Relaxed structures: K6Cl5Br

In K6Cl5Br, one K atom in 12 (site 4 of 4) was replaced by Cu, Rb or Sr. All runs used one cell of 24 atoms, in which the atoms and the lattice relaxed.

K6Cl5Br (P2/m), relaxed in PBE (VASP):
{"group": "P2/m", "cell": {"a": 7.886, "b": 4.551, "c": 11.152, "beta": 90.01}, "sites": [["Br", "1h", 0.5, 0.5, 0.5], ["Cl", "1c", 0, 0, 0.5], ["Cl", "2m", 0.3324, 0, 0.1648], ["Cl", "2n", 0.1659, 0.5, 0.8369], ["K", "1a", 0, 0, 0], ["K", "1e", 0.5, 0.5, 0], ["K", "2m", 0.3274, 0, 0.6741], ["K", "2n", 0.1606, 0.5, 0.3302]]}

Cu substituting for K (site 4 of 4) in K6Cl5Br (P2/m), 1 in 12, relaxed in PBE (VASP):
24
Lattice="0 -9.1791 0 7.7717 -4.5895 -0.1033 -0.1462 4.5895 11.1556" pbc="T T T"
K 3.856 -6.884 0.015
K 0.115 -4.539 0.051
K 0.115 -0.05 0.051
Cl 2.751 -9.366 1.685
Cl 6.47 -6.884 1.732
Cl 2.751 -4.403 1.685
Cl 7.209 -11.474 2.231
K 5.194 -9.173 3.583
Cu 1.185 -6.884 3.632
K 5.194 -4.595 3.583
K 1.209 -2.295 3.67
Br 3.034 -6.884 5.015
Br 3.818 -2.295 5.534
Cl 7.514 -8.981 5.608
Cl 7.514 -4.787 5.608
K 6.469 -2.295 7.322
K 2.34 -4.535 7.435
K 2.34 -0.055 7.435
K 6.343 -6.884 7.496
Cl 5.067 -4.59 9.249
Cl 5.067 0 9.249
Cl 1.201 2.295 9.253
Cl 1.129 -2.295 9.377
K 3.771 -6.884 10.97

Rb substituting for K (site 4 of 4) in K6Cl5Br (P2/m), 1 in 12, relaxed in PBE (VASP):
24
Lattice="0 -9.1371 0 7.9213 -4.5686 0.003 0.0043 4.5686 11.1989" pbc="T T T"
Cl 6.552 -11.421 1.78
Cl 2.655 -9.179 1.806
Cl 6.61 -6.853 1.838
Cl 2.655 -4.527 1.806
K 5.326 -9.137 3.651
Rb 1.272 -6.853 3.698
K 5.326 -4.569 3.651
K 1.274 -2.284 3.7
Cl 7.903 -9.094 5.645
Br 4.016 -6.853 5.648
Cl 7.903 -4.612 5.645
Br 3.961 -2.284 5.593
K 6.662 -6.853 7.546
K 6.641 -2.284 7.505
K 2.601 -4.56 7.558
K 2.601 -0.009 7.558
Cl 5.293 -4.553 9.356
Cl 1.33 -2.284 9.395
Cl 5.293 -0.016 9.356
Cl 1.307 2.284 9.352
K 3.959 -6.853 11.16
K 7.921 -4.559 11.192
K 3.975 -2.284 11.199
K 7.921 -0.01 11.192

Sr substituting for K (site 4 of 4) in K6Cl5Br (P2/m), 1 in 12, relaxed in PBE (VASP):
24
Lattice="0 -9.2131 0 7.9682 -4.6066 -0.0015 -0.0022 4.6066 11.2214" pbc="T T T"
Cl 6.64 -6.91 1.826
Cl 6.856 -11.516 1.976
Cl 2.533 -9.014 2.005
Cl 2.533 -4.806 2.005
K 5.359 -9.21 3.649
K 5.359 -4.61 3.649
Sr 1.294 -6.91 3.712
K 1.271 -2.303 3.697
Cl 0.104 -4.806 5.443
Cl 0.104 0.199 5.443
Br 3.861 -6.91 5.52
Br 3.981 -2.303 5.598
K 6.653 -6.91 7.539
K 2.619 -4.588 7.593
K 6.664 -2.303 7.552
K 2.619 -0.019 7.593
Cl 5.312 -4.635 9.376
Cl 1.288 -2.303 9.368
Cl 5.312 0.029 9.376
Cl 1.342 2.303 9.41
K 3.984 -6.91 11.196
K 7.954 -4.587 11.187
K 3.994 -2.303 11.181
K 7.954 -0.019 11.187
